Computed properties of Pb3CdSn2TeSe5 (Cmmm)

Pb3CdSn2TeSe5 was derived from Pb3CdSn2S6 (Cmmm; itself made from PbS by substitution) by replacing S by Te, then replacing 83.3% of the Te by Se in an ordered pattern.

The geometry is from PBEsol (VASP, 450 eV cutoff) under symmetry constraints. Values from the machine-learned potential PET-OMat-S follow a separate relaxation.

Computing times, on virtual CPUs of a shared server
Method | k-points | One run
PBEsol (VASP) | 5×5×5 | 2.2 min on 4 CPUs
r2SCAN (VASP) | 5×5×5 | 4.3 min on 4 CPUs
PET-OMat-S | n/a | under 1 s on 1 CPU
One run is the wall time to compute the 12-atom cell from scratch, at fixed geometry with those k-points, plus any analysis of its bands, orbitals and charges, which differs between methods.

A machine-learned potential finds that this structure, once disturbed, distorts and gains at least 5 meV per atom. The density of states is a broadened average over interpolated bands, and can be 20% or more from the value at the Fermi level itself.

The crystal is orthorhombic (Cmmm). Its primitive cell in POSCAR format:
Pb3CdSn2TeSe5
1.0
-9.0457 0 3.0444
9.0457 0 3.0444
0 6.0134 0
Te Se Cd Sn Pb
1 5 1 2 3
Direct
0.5 0.5 0.5
0.1693 0.8307 0.5
0.3416 0.6584 0
0.8307 0.1693 0.5
0 0 0
0.6584 0.3416 0
0.5 0.5 0
0.6703 0.3297 0.5
0.3297 0.6703 0.5
0.8346 0.1654 0
0.1654 0.8346 0
0 0 0.5

Formation energy (eV/atom): PBEsol gives −0.445, PET-OMat-S gives −0.462
Volume per atom (Å³): PBEsol gives 27.60, PET-OMat-S gives 29.18
Density of states within 0.4 eV of E_F (states/eV per atom): PBEsol gives 0.09

It has no band gap in PBEsol.

At 0 K, PET-OMat-S finds it unstable, with imaginary vibration at the zone centre (down to 54i cm⁻¹).